Computed properties of CuAgC8P6 (Cm)

This crystal was derived from AgC4N3 (Ima2) by replacing 50% of the Ag by Cu in an ordered pattern, then replacing N by P.

VASP relaxed the cell in r2SCAN+D3(BJ), with PBE PAW potentials (C, P, Cu, Ag), a 520 eV cutoff, Gaussian smearing of 0.1 eV.

Computing times, on virtual CPUs of a shared Intel Xeon server
Method | k-points | One run
r2SCAN+D3(BJ) (VASP) | 6×6×6 | not given
r2SCAN+D3(BJ) (GPAW) | 6×6×6 | 36 min on 8 CPUs
One run is the wall time to compute the 16-atom cell from scratch, at fixed geometry with those k-points, plus any analysis of its bands, orbitals and charges, which differs between methods.

An atom moved by 0.9 Å as the cell relaxed, so its bonds may not be those that it was built with. The formation energy's elemental references include diamond-cubic C and orthorhombic P.

Property | r2SCAN+D3(BJ)
Formation energy (eV/atom) | 0.895
Volume per atom (Å³) | 18.82

It has no band gap in r2SCAN+D3(BJ).

In r2SCAN+D3(BJ) it is unstable against its elements.

The crystal is monoclinic (Cm). Its primitive cell in POSCAR format:
CuAgC8P6
1.0
-4.0399 5.611 3.3983
4.0399 -5.5421 3.2855
4.0399 5.5421 -3.2855
C P Cu Ag
8 6 1 1
Direct
0.4988 0.6925 0.3063
0.3747 0.1736 0.7011
0.7387 0.883 0.3557
0.5006 0.3592 0.6414
0.8612 0.1196 0.5376
0.5474 0.2964 0.4546
0.8612 0.8236 0.2415
0.5474 0.5928 0.751
0.1711 0.9423 0.7289
0.2518 0.4597 0.2921
0.0071 0.7509 0.1402
0.5736 0.8404 0.8511
0.0071 0.3669 0.7562
0.5736 0.2225 0.2332
0.2502 0.8287 0.9215
0.9228 0.3352 0.0876

Cu has 5 P at 2.26 to 2.47 Å; Ag has 5 P at 2.44 to 2.64 Å.